Crystal record: CaCo2SnO6 (R32)

This crystal was derived from CaCo2HfO6 (R32; itself made from LaNiO3 by substitution) by replacing Hf by Sn.

Method
VASP relaxed the cell in PBEsol, with PBE PAW potentials (O, Ca_sv, Co, Sn_d), a 520 eV cutoff, Gaussian smearing of 0.1 eV. A copy was also relaxed with the machine-learned potential MACE-MPA-0.

Computing times, on virtual CPUs of a shared server
Method | k-points | One run
PBEsol (VASP) | 8×8×8 | 28 s on 12 CPUs
MACE-MPA-0 | n/a | under 1 s on 1 CPU
One run is the wall time to compute the 10-atom cell from scratch, at fixed geometry with those k-points, plus any analysis of its bands, orbitals and charges, which differs between methods.

A machine-learned potential finds that this structure, once disturbed, distorts and gains at least 51 meV per atom. The properties listed below are for a state with no moment on Co.

Properties
Band gap (eV): PBEsol gives 0.06
Formation energy (eV/atom): PBEsol gives −1.568
Volume per atom (Å³): PBEsol gives 9.80, MACE-MPA-0 gives 10.66

Stability
At 0 K, MACE-MPA-0 finds it unstable, with imaginary vibration at the zone centre (down to 221i cm⁻¹).

Structure
data_CaCo2SnO6
_symmetry_space_group_name_H-M 'R32'
_symmetry_Int_Tables_number 155
_cell_length_a 5.263
_cell_length_b 5.263
_cell_length_c 12.251
_cell_angle_alpha 90
_cell_angle_beta 90
_cell_angle_gamma 120
loop_
_atom_site_label
_atom_site_fract_x
_atom_site_fract_y
_atom_site_fract_z
O1 0 0.3935 0
O2 0 0.5866 0.5
Ca1 0 0 0.5
Co1 0 0 0.2485
Sn1 0 0 0